Relaxed structures: BaCu2O2

In BaCu2O2, every Cu atom was replaced by Ag or Au. Each began in the structure of BaCu2O2, and the atoms and the lattice relaxed within its symmetry.

BaCu2O2 (I41/amd), relaxed in PBEsol+U (VASP):
{"group": "I4_1/amd", "origin": 2, "cell": {"a": 5.646, "c": 9.974}, "sites": [["Ba", "4b", 0, 0.25, 0.375], ["Cu", "8c", 0, 0, 0], ["O", "8e", 0, 0.25, 0.1148]]}

BaAg2O2 (I41/amd), relaxed in PBEsol (our DFT code):
{"group": "I4_1/amd", "origin": 2, "cell": {"a": 5.81, "c": 10.669}, "sites": [["Ag", "8c", 0, 0, 0], ["Ba", "4b", 0, 0.25, 0.375], ["O", "8e", 0, 0.25, 0.1364]]}

BaAg2O2 (I41/amd), relaxed in PBEsol+U (VASP):
{"group": "I4_1/amd", "origin": 2, "cell": {"a": 5.802, "c": 10.67}, "sites": [["Ag", "8c", 0, 0, 0], ["Ba", "4b", 0, 0.25, 0.375], ["O", "8e", 0, 0.25, 0.1365]]}

BaAu2O2 (I41/amd), relaxed in PBEsol (our DFT code):
{"group": "I4_1/amd", "origin": 2, "cell": {"a": 5.937, "c": 10.516}, "sites": [["Au", "8c", 0, 0, 0], ["Ba", "4b", 0, 0.25, 0.375], ["O", "8e", 0, 0.25, 0.1304]]}

BaAu2O2 (I41/amd), relaxed in PBEsol+U (VASP):
{"group": "I4_1/amd", "origin": 2, "cell": {"a": 5.93, "c": 10.524}, "sites": [["Au", "8c", 0, 0, 0], ["Ba", "4b", 0, 0.25, 0.375], ["O", "8e", 0, 0.25, 0.1308]]}
